Rb5K3S4 (Pm)

This crystal was derived from Cs2Te (Pnma) by replacing 62.5% of the Cs by Rb in an ordered pattern, then replacing Te by S, then replacing Cs by K.

How was it computed?
Our DFT code relaxed the cell in r2SCAN, with our DFT code's soft PAW datasets, plane waves to 500 eV, Gaussian smearing of 0.02 eV. That geometry also served for the hybrid HSE06 (our DFT code). A copy was also relaxed with PBEsol (our DFT code).

Computing times, on virtual CPUs of a shared AMD EPYC server
Method | k-points | One run
r2SCAN (our DFT code) | 3×5×3 | 69 s on 1 CPU
PBEsol (our DFT code) | 3×5×3 | 40 s on 1 CPU
r2SCAN+D3(BJ) (GPAW) | 3×5×3 | not given
mBEEF (VASP) | 3×5×3 | not given
r2SCANh (VASP) | 2×3×2 | not given
HSE06 (our DFT code) | 2×3×2 | 78 s on 1 CPU
One run is the wall time to compute the 12-atom cell from scratch, at fixed geometry with those k-points, plus any analysis of its bands, orbitals and charges, which differs between methods.

The formation energy's elemental references include the S8 molecule.

What does the calculation predict?
Property | Method and value
Band gap (eV) | r2SCAN gives 2.65, HSE06 gives 3.09, PBEsol gives 2.13
Formation energy (eV/atom) | r2SCAN gives −1.233, PBEsol gives −1.042
Volume per atom (Å³) | r2SCAN gives 33.55, PBEsol gives 32.52
Mean static permittivity | r2SCAN gives 8.4, PBEsol gives 9.3

In r2SCAN the gap is direct; the valence edge is mainly S p; the conduction edge is mainly Rb s, K s and S s.

What is known of its stability?
At 0 K, r2SCAN finds no imaginary vibration at the zone centre.

Where are the atoms?
data_Rb5K3S4
_symmetry_space_group_name_H-M 'Pm'
_symmetry_Int_Tables_number 6
_cell_length_a 8.186
_cell_length_b 5.042
_cell_length_c 9.753
_cell_angle_alpha 90
_cell_angle_beta 90.4
_cell_angle_gamma 90
loop_
_atom_site_label
_atom_site_fract_x
_atom_site_fract_y
_atom_site_fract_z
S1 0.7585 0 0.3814
S2 0.2508 0.5 0.5969
S3 0.7545 0.5 0.8998
S4 0.2557 0 0.1122
Rb1 0.5204 0 0.6642
Rb2 0.4775 0.5 0.313
Rb3 0.9781 0.5 0.1876
K1 0.01 0 0.85
K2 0.6451 0 0.075
Rb4 0.3488 0.5 0.919
Rb5 0.853 0.5 0.5774
K3 0.1475 0 0.4234